Cubic KTiHf2O6 from first principles

KTiHf2O6 was modelled from KLaHf2O6 (Fm-3m) by replacing La by Ti.

How was it computed?
PBE: plane-wave DFT (our DFT code), gave the structure
MACE-MPA-0: machine-learned potential, relaxed for itself
r2SCAN: meta-GGA DFT (VASP), at the PBE geometry

Computing times, on virtual CPUs of a shared Intel Xeon (Granite Rapids) server
Method | k-points | One run
PBE (our DFT code) | 7×7×7 | 66 s on 1 CPU
r2SCAN (VASP) | 7×7×7 | not given
MACE-MPA-0 | n/a | 1.6 s on 1 CPU
One run is the wall time to compute the 10-atom cell from scratch, at fixed geometry with those k-points, plus any analysis of its bands, orbitals and charges, which differs between methods.

A machine-learned potential finds that this structure, once disturbed, distorts and gains at least 415 meV per atom. PBE often misses the gap of magnetic compounds like this one. The density of states is a broadened average over interpolated bands, and can be 20% or more from the value at the Fermi level itself. Bulk KTiHf2O6 was computed with parallel spins. At its relaxed geometry under PBE, the lower of two antiparallel starts ends about 50 meV per magnetic atom higher, and no other order was tried.

Where are the atoms?
Cubic, Fm-3m (No. 225), with a = 8.218 Å
O 24d (0, 1/4, 1/4)
K 4a (0, 0, 0)
Ti 4b (0, 0, 1/2)
Hf 8c (1/4, 1/4, 1/4)

What does the calculation predict?
Formation energy (eV/atom): PBE gives −2.437, MACE-MPA-0 gives −2.716
Spin moment per atom (μB): PBE gives 0.10, r2SCAN gives 0.10
Volume per atom (Å³): PBE gives 13.87, MACE-MPA-0 gives 13.82
Bulk modulus (GPa): PBE gives 158, MACE-MPA-0 gives 160
Density of states at E_F (states/eV per atom): PBE gives 0.35, r2SCAN gives 0.28
Shear modulus (GPa): PBE gives 81, MACE-MPA-0 gives 77
Debye temperature from elasticity (K): PBE gives 488, MACE-MPA-0 gives 478

It has no band gap in PBE, and the states at the Fermi level are mainly Ti d and O p.

What is known of its stability?
At 0 K, PBE finds it unstable, with imaginary vibration at the zone centre (down to 314i cm⁻¹).